Relaxed structures: Fe6PtPd

One point defect at a time was put into Fe6PtPd: Fe vacancy (next to 8 Fe and 4 Pd); Pd vacancy; Fe-on-Pd antisite. The perfect cell has 32 atoms. Its lattice was held, and the atoms relaxed.

A neutral Fe vacancy (next to 8 Fe and 4 Pd) in Fe6PtPd (P4/mmm), 32-atom cell, spin-polarized, relaxed in PBEsol:
{"group": "I4/mmm", "cell": {"a": 7.342, "c": 14.712}, "sites": [["Fe", "2a", 0, 0, 0], ["Fe", "4c", 0, 0.5, 0], ["Fe", "4d", 0, 0.5, 0.25], ["Fe", "4e", 0, 0, 0.2441], ["Fe", "16n", 0, 0.2434, 0.3752], ["Fe", "16n", 0, 0.2563, 0.1235], ["Pd", "8h", 0.2436, 0.2436, 0.5], ["Pt", "8f", 0.25, 0.25, 0.25]]}

A neutral Pd vacancy in Fe6PtPd (P4/mmm), 32-atom cell, spin-polarized, relaxed in PBEsol:
{"group": "I4/mmm", "cell": {"a": 7.342, "c": 14.712}, "sites": [["Fe", "8f", 0.25, 0.25, 0.25], ["Fe", "8h", 0.2445, 0.2445, 0], ["Fe", "16n", 0, 0.2429, 0.1213], ["Fe", "16n", 0, 0.2519, 0.3751], ["Pd", "2b", 0, 0, 0.5], ["Pd", "4c", 0, 0.5, 0], ["Pt", "4d", 0, 0.5, 0.25], ["Pt", "4e", 0, 0, 0.2502]]}

A neutral Fe-on-Pd antisite in Fe6PtPd (P4/mmm), 32-atom cell, spin-polarized, relaxed in PBEsol:
{"group": "I4/mmm", "cell": {"a": 7.342, "c": 14.712}, "sites": [["Fe", "2a", 0, 0, 0], ["Fe", "8f", 0.25, 0.25, 0.25], ["Fe", "8h", 0.2459, 0.2459, 0], ["Fe", "16n", 0, 0.2462, 0.1233], ["Fe", "16n", 0, 0.2514, 0.3757], ["Pd", "2b", 0, 0, 0.5], ["Pd", "4c", 0, 0.5, 0], ["Pt", "4d", 0, 0.5, 0.25], ["Pt", "4e", 0, 0, 0.2514]]}
